Computed properties of PtCo3Al4 (P4/mmm)

PtCo3Al4 was derived from PtNi3Al4 (P4/mmm) by replacing Ni by Co.

Method
We optimised the atoms and lattice with plane-wave PBE in VASP, keeping the symmetry. For comparison we relaxed it with the machine-learned potential SevenNet-l3i5.

Computing times, on virtual CPUs of a shared server
Method | k-points | One run
PBE (VASP) | 13×13×3 | 79 s on 1 CPU
SevenNet-l3i5 | n/a | under 1 s on 1 CPU
One run is the wall time to compute the 8-atom cell from scratch, at fixed geometry with those k-points, plus any analysis of its bands, orbitals and charges, which differs between methods.

The density of states is a broadened average over interpolated bands, and can be 20% or more from the value at the Fermi level itself. The properties listed below are for a state with no moment on Co.

Properties
Property | Method and value
Formation energy (eV/atom) | PBE gives −0.679, SevenNet-l3i5 gives −0.727
Volume per atom (Å³) | PBE gives 12.38, SevenNet-l3i5 gives 12.33
Bulk modulus (GPa) | SevenNet-l3i5 gives 183
Density of states within 0.4 eV of E_F (states/eV per atom) | PBE gives 0.43

It has no band gap in PBE, and the states at the Fermi level are mainly Co d. The force field EAM has no result, as it relaxes the crystal to another structure.

Stability
At 0 K, SevenNet-l3i5 finds it unstable, with imaginary vibration in a supercell of 32 atoms (down to 34i cm⁻¹).

Structure
{"space_group": "P4/mmm (No. 123)", "abc_angstrom": [2.827, 2.827, 12.397], "angles": [90, 90, 90], "sites": [["Al", "2g", 0, 0, 0.1468], ["Al", "2g", 0, 0, 0.3828], ["Co", "2h", 0.5, 0.5, 0.2647], ["Co", "1d", 0.5, 0.5, 0.5], ["Pt", "1c", 0.5, 0.5, 0]]}